Relaxed structures: ScInN2

Biaxial strain was applied to ScInN2 in the (001) plane. Positive strain is tensile. The atoms and the rest of the lattice relaxed, so that the only stress is the imposed one.

ScInN2 (P4/nmm), -1.5% biaxial strain in the (001) plane, relaxed in r2SCAN (VASP):
{"group": "P4/nmm", "origin": 2, "cell": {"a": 3.197, "c": 9.3}, "sites": [["In", "2c", 0.25, 0.25, 0.128], ["N", "2c", 0.25, 0.25, 0.3828], ["N", "2c", 0.25, 0.25, 0.8716], ["Sc", "2c", 0.25, 0.25, 0.6218]]}

ScInN2 (P4/nmm), -1.5% biaxial strain in the (001) plane, relaxed in PBEsol (Quantum ESPRESSO):
{"group": "P4/nmm", "origin": 2, "cell": {"a": 3.174, "c": 9.241}, "sites": [["In", "2c", 0.25, 0.25, 0.1284], ["N", "2c", 0.25, 0.25, 0.3839], ["N", "2c", 0.25, 0.25, 0.8712], ["Sc", "2c", 0.25, 0.25, 0.6212]]}

ScInN2 (P4/nmm), -0.75% biaxial strain in the (001) plane, relaxed in r2SCAN (VASP):
{"group": "P4/nmm", "origin": 2, "cell": {"a": 3.221, "c": 9.24}, "sites": [["In", "2c", 0.25, 0.25, 0.1278], ["N", "2c", 0.25, 0.25, 0.3826], ["N", "2c", 0.25, 0.25, 0.872], ["Sc", "2c", 0.25, 0.25, 0.622]]}

ScInN2 (P4/nmm), -0.75% biaxial strain in the (001) plane, relaxed in PBEsol (Quantum ESPRESSO):
{"group": "P4/nmm", "origin": 2, "cell": {"a": 3.198, "c": 9.181}, "sites": [["In", "2c", 0.25, 0.25, 0.1282], ["N", "2c", 0.25, 0.25, 0.3837], ["N", "2c", 0.25, 0.25, 0.8716], ["Sc", "2c", 0.25, 0.25, 0.6215]]}

ScInN2 (P4/nmm), +0.75% biaxial strain in the (001) plane, relaxed in r2SCAN (VASP):
{"group": "P4/nmm", "origin": 2, "cell": {"a": 3.27, "c": 9.125}, "sites": [["In", "2c", 0.25, 0.25, 0.1274], ["N", "2c", 0.25, 0.25, 0.3822], ["N", "2c", 0.25, 0.25, 0.8726], ["Sc", "2c", 0.25, 0.25, 0.6226]]}

ScInN2 (P4/nmm), +0.75% biaxial strain in the (001) plane, relaxed in PBEsol (Quantum ESPRESSO):
{"group": "P4/nmm", "origin": 2, "cell": {"a": 3.246, "c": 9.068}, "sites": [["In", "2c", 0.25, 0.25, 0.1278], ["N", "2c", 0.25, 0.25, 0.3833], ["N", "2c", 0.25, 0.25, 0.8722], ["Sc", "2c", 0.25, 0.25, 0.6222]]}

ScInN2 (P4/nmm), +1.5% biaxial strain in the (001) plane, relaxed in r2SCAN (VASP):
{"group": "P4/nmm", "origin": 2, "cell": {"a": 3.294, "c": 9.071}, "sites": [["In", "2c", 0.25, 0.25, 0.1273], ["N", "2c", 0.25, 0.25, 0.3821], ["N", "2c", 0.25, 0.25, 0.8728], ["Sc", "2c", 0.25, 0.25, 0.6229]]}

ScInN2 (P4/nmm), +1.5% biaxial strain in the (001) plane, relaxed in PBEsol (Quantum ESPRESSO):
{"group": "P4/nmm", "origin": 2, "cell": {"a": 3.27, "c": 9.015}, "sites": [["In", "2c", 0.25, 0.25, 0.1277], ["N", "2c", 0.25, 0.25, 0.3831], ["N", "2c", 0.25, 0.25, 0.8725], ["Sc", "2c", 0.25, 0.25, 0.6225]]}

ScInN2 (P4/nmm), +1.5% biaxial strain in the (001) plane, other dimensions held, relaxed in r2SCAN (VASP):
{"group": "P4/nmm", "origin": 2, "cell": {"a": 3.294, "c": 9.182}, "sites": [["In", "2c", 0.25, 0.25, 0.1273], ["N", "2c", 0.25, 0.25, 0.3824], ["N", "2c", 0.25, 0.25, 0.8725], ["Sc", "2c", 0.25, 0.25, 0.6224]]}

ScInN2 (P4/nmm), +1.5% biaxial strain in the (001) plane, other dimensions held, relaxed in PBEsol (Quantum ESPRESSO):
{"group": "P4/nmm", "origin": 2, "cell": {"a": 3.27, "c": 9.124}, "sites": [["In", "2c", 0.25, 0.25, 0.1278], ["N", "2c", 0.25, 0.25, 0.3835], ["N", "2c", 0.25, 0.25, 0.8721], ["Sc", "2c", 0.25, 0.25, 0.6218]]}
